Computed properties of SrSnBr4 (P4/nmm)

This crystal was built from PbSnF4 (P4/nmm) by replacing F by Br, then replacing Pb by Sr.

How was it computed?
We optimised the atoms and lattice with plane-wave rVV10 in our DFT code, keeping the symmetry. We then ran the hybrid HSE06@PBE (GPAW) and GLLB-SC (GPAW) on the result.

Computing times, on virtual CPUs of a shared Intel Xeon (Granite Rapids) server
Method | k-points | One run
rVV10 (our DFT code) | 4×4×2 | not given
GLLB-SC (GPAW) | 4×4×2 | 4.2 min on 2 CPUs
HSE06@PBE (GPAW) | 3×3×1 | 92 s on 2 CPUs
One run is the wall time to compute the 12-atom cell from scratch, at fixed geometry with those k-points, plus any analysis of its bands, orbitals and charges, which differs between methods.

A machine-learned potential finds that this structure, once disturbed, distorts and gains at least 122 meV per atom. The HSE06@PBE k-mesh misses a band edge, which was reached by a step of 0.37 eV along the rVV10 bands. The formation energy's elemental references include the Br2 molecule. In rVV10, the valence edge lies off the points of symmetry and was only roughly located, which at times puts the hole mass 10% or more off. The geometry comes from the rVV10 functional, which tends to make lattice constants too large, by up to about 3%.

Where are the atoms?
The crystal is tetragonal, P4/nmm (No. 129, origin choice 1), with a = 5.665 Å, c = 11.891 Å. Its sites are Br 2c (0, 1/2, 0.3223), 2b (0, 0, 1/2), 4f (0, 0, 0.1589); Sn 2c (0, 1/2, 0.0910); Sr 2c (1/2, 0, 0.3646). Sn has 5 Br at 2.75 to 2.95 Å.

What does the calculation predict?
Property | Method and value
Band gap (eV) | rVV10 gives 2.29, HSE06@PBE gives 3.33, GLLB-SC gives 4.26
Formation energy (eV/atom) | rVV10 gives −1.613
Volume per atom (Å³) | rVV10 gives 31.80
Harmonic-mean electron mass (m_e) | rVV10 gives 0.520
Harmonic-mean hole mass (m_e) | rVV10 gives 1.04
Highest TO phonon at Γ (cm⁻¹) | rVV10 gives 176

In rVV10 the gap is indirect; the valence edge is mainly Br p.

What is known of its stability?
At 0 K, rVV10 finds it unstable, with imaginary vibration at the zone centre (down to 38i cm⁻¹).